Relaxed structures: CrO2

The amount of Fe in CrO2 was varied, by putting it in place of one Cr atom in cells of 24 and 12 atoms. In each cell the atoms and the lattice relaxed.

CrO2 (P42/mnm), spin-polarized, relaxed in RPBE (SIESTA):
{"group": "P4_2/mnm", "cell": {"a": 4.468, "c": 2.944}, "sites": [["Cr", "2a", 0, 0, 0], ["O", "4f", 0.196, 0.804, 0.5]]}

Fe substituting for Cr in CrO2 (P42/mnm), 12.5% Fe, spin-polarized, relaxed in PBEsol (VASP):
{"group": "Immm", "cell": {"a": 6.198, "b": 6.202, "c": 11.508}, "sites": [["Cr", "2d", 0, 0.5, 0], ["Cr", "4i", 0, 0, 0.1243], ["Cr", "4i", 0, 0, 0.3749], ["Cr", "4j", 0, 0.5, 0.2524], ["Fe", "2b", 0, 0.5, 0.5], ["O", "4g", 0, 0.1973, 0], ["O", "4h", 0, 0.1971, 0.5], ["O", "8l", 0, 0.1971, 0.2504], ["O", "8m", 0.1965, 0.5, 0.1256], ["O", "8m", 0.1981, 0.5, 0.3759]]}

Fe substituting for Cr in CrO2 (P42/mnm), 12.5% Fe, spin-polarized, relaxed in RPBE (SIESTA):
{"group": "Immm", "cell": {"a": 6.311, "b": 6.311, "c": 11.747}, "sites": [["Cr", "2d", 0, 0.5, 0], ["Cr", "4i", 0, 0, 0.124], ["Cr", "4i", 0, 0, 0.3738], ["Cr", "4j", 0, 0.5, 0.2513], ["Fe", "2b", 0, 0.5, 0.5], ["O", "4g", 0, 0.1963, 0], ["O", "4h", 0, 0.1969, 0.5], ["O", "8l", 0, 0.1961, 0.2501], ["O", "8m", 0.1958, 0.5, 0.1254], ["O", "8m", 0.1971, 0.5, 0.3748]]}

Fe substituting for Cr in CrO2 (P42/mnm), 25% Fe, spin-polarized, relaxed in PBEsol (VASP):
{"group": "Immm", "cell": {"a": 5.711, "b": 6.179, "c": 6.188}, "sites": [["Cr", "2d", 0, 0.5, 0], ["Cr", "4e", 0.2499, 0.5, 0.5], ["Fe", "2c", 0, 0, 0.5], ["O", "4i", 0, 0, 0.1966], ["O", "4j", 0, 0.5, 0.3021], ["O", "8n", 0.2481, 0.1972, 0.5]]}

Fe substituting for Cr in CrO2 (P42/mnm), 25% Fe, spin-polarized, relaxed in RPBE (SIESTA):
{"group": "Immm", "cell": {"a": 5.852, "b": 6.292, "c": 6.305}, "sites": [["Cr", "2d", 0, 0.5, 0], ["Cr", "4e", 0.2474, 0.5, 0.5], ["Fe", "2c", 0, 0, 0.5], ["O", "4i", 0, 0, 0.1964], ["O", "4j", 0, 0.5, 0.3036], ["O", "8n", 0.2498, 0.1969, 0.5]]}
